TaWS2Se2 (C2/m)

This crystal was derived from TaPtS2Se2 (C2/m; itself made from PtSe2 by substitution) by replacing Pt by W.

How was it computed?
VASP relaxed the cell in PBE+D3(BJ), with PBE PAW potentials (S, Se, Ta_pv, W_sv), a 450 eV cutoff, Gaussian smearing of 0.1 eV.

Computing times, on virtual CPUs of a shared server
Method | k-points | One run
PBE+D3(BJ) (VASP) | 11×8×11 | not given
MS2 (GPAW) | 11×8×11 | 9.3 min on 8 CPUs
One run is the wall time to compute the 6-atom cell from scratch, at fixed geometry with those k-points, plus any analysis of its bands, orbitals and charges, which differs between methods.

A machine-learned potential finds that this structure, once disturbed, distorts and gains at least 36 meV per atom. The density of states is a broadened average over interpolated bands, and can be 20% or more from the value at the Fermi level itself. The formation energy's elemental references include the S8 molecule.

What does the calculation predict?
Method | Formation energy (eV/atom) | Volume per atom (Å³) | Density of states at E_F (states/eV per atom)
PBE+D3(BJ) | −0.719 | 19.21 | 0.49

It has no band gap in PBE+D3(BJ), and the states at the Fermi level are mainly W d and Ta d.

Where are the atoms?
The crystal is monoclinic (C2/m). Its primitive cell in extended XYZ format, in Å:
6
Lattice="0 3.3179 0 -2.7399 0 5.0181 6.6685 -1.6589 0.4681" pbc="T T T"
S 3.044 0 3.899
S 0.884 1.659 1.587
Se 4.242 1.659 1.349
Se -0.313 0 4.137
Ta 0 0 0
W -1.37 1.659 2.509